Crystal record: HfZr3SiC2 (Cmcm)

This crystal was built from Zr4SiC2 (Cmcm) by replacing 25% of the Zr by Hf in an ordered pattern.

We optimised the atoms and lattice with plane-wave r2SCAN, keeping the symmetry. For comparison we relaxed it with the hybrid HSE06, PBEsol and the machine-learned potential PET-MAD-S 1.6.

Computing times, on virtual CPUs of a shared AMD EPYC server
Method | k-points | One run
r2SCAN | 10×10×3 | 2.1 min on 1 CPU
PBEsol | 10×10×3 | 77 s on 1 CPU
r2SCAN+SOC | 10×10×3 | 99 s on 4 CPUs
HSE06 | 10×10×3 | 57 s on 12 CPUs
PET-MAD-S 1.6 | n/a | under 1 s on 1 CPU
One run is the wall time to compute the 14-atom cell from scratch, at fixed geometry with those k-points, plus any analysis of its bands, orbitals and charges, which differs between methods.

The formation energy's elemental references include diamond-cubic C. HSE06 tends to make a metal's bands too wide and its moments too large, so a GGA is often nearer to measurement. The density of states is a broadened average over interpolated bands, and can be 20% or more from the value at the Fermi level itself.

Property | r2SCAN | HSE06 | PBEsol | PET-MAD-S 1.6
Formation energy (eV/atom) | −0.926 | −0.915 | −0.865 | −0.944
Volume per atom (Å³) | 16.00 | 15.87 | 15.59 | 15.94
Bulk modulus (GPa) | 172 | n/a | 175 | 153
Density of states within 0.4 eV of E_F (states/eV per atom) | 0.43 | 0.34 | 0.47 | n/a
Shear modulus (GPa) | 106 | n/a | 104 | 105
Debye temperature from elasticity (K) | 493 | n/a | 488 | 490

It has no band gap in r2SCAN, and the states at the Fermi level are mainly Zr d and Hf d. It has none in HSE06 either.

At 0 K, PBEsol finds no imaginary vibration at the zone centre. Its r2SCAN energy of mixing from Zr4SiC2 and Hf4SiC2 in the Cmcm structure is +5 meV/atom.

Orthorhombic, Cmcm (No. 63), with a = 3.422 Å, b = 11.262 Å, c = 11.626 Å
C 8f (0, 0.6363, 0.0629)
Si 4c (0, 0.1050, 3/4)
Zr 4a (0, 0, 0), 8f (0, 0.2653, 0.1095)
Hf 4c (0, 0.5728, 1/4)